Relaxed structures: Hf2SnS6

In Hf2SnS6, a fraction x of the Hf atoms was replaced by Zr. Every composition used one cell of 9 atoms with 2 of these sites, and the atoms and the lattice relaxed.

Hf2SnS6 (C2/m), relaxed in r2SCAN+D3(BJ):
{"group": "C2/m", "cell": {"a": 19.032, "b": 3.633, "c": 5.923, "beta": 90.73}, "sites": [["Hf", "4i", 0.1683, 0.5, 0.9812], ["S", "4i", 0.0579, 0.5, 0.2384], ["S", "4i", 0.1116, 0, 0.7453], ["S", "4i", 0.2198, 0, 0.2382], ["Sn", "2a", 0, 0, 0]]}

Hf2SnS6 (C2/m), relaxed in rVV10:
{"group": "C2/m", "cell": {"a": 19.335, "b": 3.683, "c": 5.878, "beta": 90.97}, "sites": [["Hf", "4i", 0.1689, 0.5, 0.9751], ["S", "4i", 0.0596, 0.5, 0.2428], ["S", "4i", 0.1125, 0, 0.7366], ["S", "4i", 0.2192, 0, 0.2412], ["Sn", "2a", 0, 0, 0]]}

Hf2SnS6 (C2/m), relaxed in HSE06+D3(BJ):
{"group": "C2/m", "cell": {"a": 18.846, "b": 3.601, "c": 5.717, "beta": 90.74}, "sites": [["Hf", "4i", 0.1679, 0.5, 0.9822], ["S", "4i", 0.0574, 0.5, 0.2469], ["S", "4i", 0.1111, 0, 0.7359], ["S", "4i", 0.2198, 0, 0.2481], ["Sn", "2a", 0, 0, 0]]}

HfZrSnS6 (Cm), relaxed in r2SCAN+D3(BJ):
{"group": "Cm", "cell": {"a": 19.112, "b": 3.646, "c": 5.908, "beta": 90.74}, "sites": [["Hf", "2a", 0.168, 0.5, 0.9797], ["S", "2a", 0.0579, 0.5, 0.2363], ["S", "2a", 0.1119, 0, 0.7433], ["S", "2a", 0.2181, 0, 0.239], ["S", "2a", 0.2797, 0.5, 0.7624], ["S", "2a", 0.3899, 0.5, 0.2584], ["S", "2a", 0.4426, 0, 0.76], ["Sn", "2a", 0.0004, 0, 0.9968], ["Zr", "2a", 0.3315, 0, 0.0241]]}

HfZrSnS6 (Cm), relaxed in rVV10:
{"group": "Cm", "cell": {"a": 19.406, "b": 3.693, "c": 5.869, "beta": 91.0}, "sites": [["Hf", "2a", 0.1688, 0.5, 0.9735], ["S", "2a", 0.0595, 0.5, 0.2401], ["S", "2a", 0.1127, 0, 0.7344], ["S", "2a", 0.2177, 0, 0.2418], ["S", "2a", 0.2804, 0.5, 0.7602], ["S", "2a", 0.3889, 0.5, 0.267], ["S", "2a", 0.4407, 0, 0.7559], ["Sn", "2a", 0.0005, 0, 0.9959], ["Zr", "2a", 0.3309, 0, 0.0311]]}

HfZrSnS6 (Cm), relaxed in HSE06+D3(BJ):
{"group": "Cm", "cell": {"a": 18.892, "b": 3.608, "c": 5.706, "beta": 90.78}, "sites": [["Hf", "2a", 0.1678, 0.5, 0.9806], ["S", "2a", 0.0574, 0.5, 0.2449], ["S", "2a", 0.1113, 0, 0.7339], ["S", "2a", 0.2186, 0, 0.2486], ["S", "2a", 0.28, 0.5, 0.7529], ["S", "2a", 0.3899, 0.5, 0.2673], ["S", "2a", 0.4427, 0, 0.7519], ["Sn", "2a", 0.0003, 0, 0.9971], ["Zr", "2a", 0.3319, 0, 0.0227]]}

Zr2SnS6 (C2/m), relaxed in r2SCAN+D3(BJ):
{"group": "C2/m", "cell": {"a": 19.189, "b": 3.659, "c": 5.896, "beta": 90.74}, "sites": [["S", "4i", 0.0574, 0.5, 0.2375], ["S", "4i", 0.1103, 0, 0.7395], ["S", "4i", 0.2186, 0, 0.2382], ["Sn", "2a", 0, 0, 0], ["Zr", "4i", 0.1682, 0.5, 0.974]]}

Zr2SnS6 (C2/m), relaxed in rVV10:
{"group": "C2/m", "cell": {"a": 19.474, "b": 3.704, "c": 5.862, "beta": 91.06}, "sites": [["S", "4i", 0.0593, 0.5, 0.2413], ["S", "4i", 0.1114, 0, 0.7309], ["S", "4i", 0.2181, 0, 0.2404], ["Sn", "2a", 0, 0, 0], ["Zr", "4i", 0.169, 0.5, 0.9673]]}

Zr2SnS6 (C2/m), relaxed in HSE06+D3(BJ):
{"group": "C2/m", "cell": {"a": 18.94, "b": 3.616, "c": 5.692, "beta": 90.8}, "sites": [["S", "4i", 0.0572, 0.5, 0.2461], ["S", "4i", 0.1103, 0, 0.7304], ["S", "4i", 0.2188, 0, 0.2477], ["Sn", "2a", 0, 0, 0], ["Zr", "4i", 0.168, 0.5, 0.9755]]}
